Computed properties of ScGaAl (Pnma)

The starting structure is a calculated one from the Alexandria database (agm002329555).

Structure relaxed by r2SCAN in our DFT code. Also run on that structure: the hybrid HSE06 (our DFT code). Relaxed separately: PBEsol (our DFT code) and the machine-learned potential PET-MAD-S 1.6.

Computing times, on virtual CPUs of a shared AMD EPYC server
Method | k-points | One run
r2SCAN (our DFT code) | 5×8×4 | 72 s on 1 CPU
r2SCAN (VASP) | 5×8×4 | not given
PBEsol (our DFT code) | 5×8×4 | 50 s on 1 CPU
r2SCAN+rVV10 (VASP) | 5×8×4 | not given
HSE06 (our DFT code) | 5×8×4 | 60 s on 6 CPUs
PET-MAD-S 1.6 | n/a | under 1 s on 1 CPU
One run is the wall time to compute the 12-atom cell from scratch, at fixed geometry with those k-points, plus any analysis of its bands, orbitals and charges, which differs between methods.

HSE06 tends to make a metal's bands too wide and its moments too large, so a GGA is often nearer to measurement. The density of states is a broadened average over interpolated bands, and can be 20% or more from the value at the Fermi level itself.

Orthorhombic, Pnma (No. 62), with a = 6.666 Å, b = 4.063 Å, c = 7.962 Å
Al 4c (0.164, 1/4, 0.431)
Sc 4c (0.016, 1/4, 0.818)
Ga 4c (0.269, 1/4, 0.113)

Property | r2SCAN | HSE06 | PBEsol | PET-MAD-S 1.6
Formation energy (eV/atom) | −0.606 | n/a | −0.575 | −0.599
Volume per atom (Å³) | 17.97 | n/a | 17.67 | 17.89
Bulk modulus (GPa) | n/a | n/a | 91 | 83
Density of states within 0.4 eV of E_F (states/eV per atom) | 0.51 | 0.44 | 0.55 | n/a
Shear modulus (GPa) | n/a | n/a | 53 | 53
Debye temperature from elasticity (K) | n/a | n/a | 440 | 440
Highest phonon at Γ (cm⁻¹) | n/a | n/a | 312 | 306

It has no band gap in r2SCAN, and the states at the Fermi level are mainly Sc d. It has none in HSE06 either.

At 0 K, PBEsol finds no imaginary vibration at the zone centre.